Computed properties of Y2Sc3SiTe5 (C2/m)

This crystal was built from Sc5SiTe5 (C2/m) by replacing 40% of the Sc by Y in an ordered pattern.

How was it computed?
r2SCAN: meta-GGA DFT (our DFT code), gave the structure
HSE06: hybrid DFT (our DFT code), at the r2SCAN geometry
PBEsol: plane-wave DFT (our DFT code), relaxed for itself

Computing times, on virtual CPUs of a shared AMD EPYC server
Method | k-points | One run
r2SCAN (our DFT code) | 7×7×5 | 83 s on 2 CPUs
r2SCAN (VASP) | 7×7×5 | not given
PBEsol (our DFT code) | 7×7×5 | 1.7 min on 1 CPU
r2SCAN+SOC (our DFT code) | 7×7×5 | 2.8 min on 6 CPUs
HSE06 (our DFT code) | 7×7×5 | 86 s on 16 CPUs
One run is the wall time to compute the 11-atom cell from scratch, at fixed geometry with those k-points, plus any analysis of its bands, orbitals and charges, which differs between methods.

HSE06 tends to make a metal's bands too wide and its moments too large, so a GGA is often nearer to measurement. The density of states is a broadened average over interpolated bands, and can be 20% or more from the value at the Fermi level itself.

Where are the atoms?
The crystal is monoclinic (C2/m). Its primitive cell in POSCAR format:
Y2Sc3SiTe5
1.0
6.6359 -2.979 -0.0272
6.6359 2.979 -0.0272
-2.7134 0 7.9949
Si Sc Y Te
1 3 2 5
Direct
0.5 0.5 0
0 0 0
0.3505 0.3505 0.1581
0.6495 0.6495 0.8419
0.3401 0.3401 0.6817
0.6599 0.6599 0.3183
0.5 0.5 0.5
0.1643 0.1643 0.8408
0.8357 0.8357 0.1592
0.1748 0.1748 0.3215
0.8252 0.8252 0.6785

What is known of its stability?
At 0 K, the machine-learned potential MACE-MPA-0 finds no imaginary vibration at the zone centre. Its r2SCAN energy of mixing from Sc5SiTe5 and Y5SiTe5 in the C2/m structure is +20 meV/atom.

What does the calculation predict?
Formation energy (eV/atom): r2SCAN gives −1.402, PBEsol gives −1.213
Volume per atom (Å³): r2SCAN gives 28.70, PBEsol gives 27.41
Density of states within 0.4 eV of E_F (states/eV per atom): r2SCAN gives 0.30, HSE06 gives 0.25, PBEsol gives 0.28

It has no band gap in r2SCAN, and the states at the Fermi level are mainly Sc d and Y d. It has none in HSE06 either.